Relaxed structures: CoAu2InSb

In CoAu2InSb, every Sb atom was replaced by Sn or Bi. Each began in the structure of CoAu2InSb, and the atoms and the lattice relaxed within its symmetry.

CoAu2InBi (P3m1), held on the lattice of CoAu2InSb, spin-polarized, relaxed in PBE (VASP):
{"group": "P3m1", "cell": {"a": 4.473, "c": 6.203}, "sites": [["Au", "1a", 0, 0, 0.8461], ["Au", "1c", "2/3", "1/3", 0.145], ["Bi", "1a", 0, 0, 0.3388], ["Co", "1b", "1/3", "2/3", 0.9869], ["In", "1c", "2/3", "1/3", 0.6833]]}
